Crystal record: Ti3Ta2NbGe4 (Amm2)

This crystal was built from Ti3Ta3Ge4 (Amm2) by replacing 33.3% of the Ta by Nb in an ordered pattern.

Structure relaxed by r2SCAN in the program VASP. Relaxed separately: the machine-learned potential PET-OMat-S.

Computing times, on virtual CPUs of a shared Intel Xeon server
Method | k-points | One run
r2SCAN (VASP) | 9×5×5 | not given
r2SCAN (GPAW) | 9×5×5 | 2.4 min on 8 CPUs
r2SCAN+rVV10 (VASP) | 9×5×5 | not given
OFR2 (VASP) | 9×5×5 | not given
PET-OMat-S | n/a | under 1 s on 1 CPU
One run is the wall time to compute the 10-atom cell from scratch, at fixed geometry with those k-points, plus any analysis of its bands, orbitals and charges, which differs between methods.

The density of states is a broadened average over interpolated bands, and can be 20% or more from the value at the Fermi level itself.

The crystal is orthorhombic (Amm2). Its primitive cell in extended XYZ format, in Å:
10
Lattice="3.4967 0 0 0 4.7918 4.828 0 -4.7918 4.828" pbc="T T T"
Ti 0 0 9.651
Ti 0 -1.628 6.46
Ti 0 1.628 6.46
Ge 1.748 0 7.74
Ge 1.748 0 5.236
Ge 1.748 -1.274 1.601
Ge 1.748 1.274 1.601
Nb 0 0 3.28
Ta 1.748 -2.388 4.038
Ta 1.748 2.388 4.038

Formation energy (eV/atom): r2SCAN gives −0.624, PET-OMat-S gives −0.571
Volume per atom (Å³): r2SCAN gives 16.18, PET-OMat-S gives 16.42
Bulk modulus (GPa): PET-OMat-S gives 160
Density of states within 0.4 eV of E_F (states/eV per atom): r2SCAN gives 0.37

It has no band gap in r2SCAN, and the states at the Fermi level are mainly Ti d and Ta d.

At 0 K, PET-OMat-S finds no imaginary vibration in a supercell of 80 atoms. Its r2SCAN energy of mixing from Ti3Ta3Ge4 and Ti3Nb3Ge4 in the Amm2 structure is −8 meV/atom.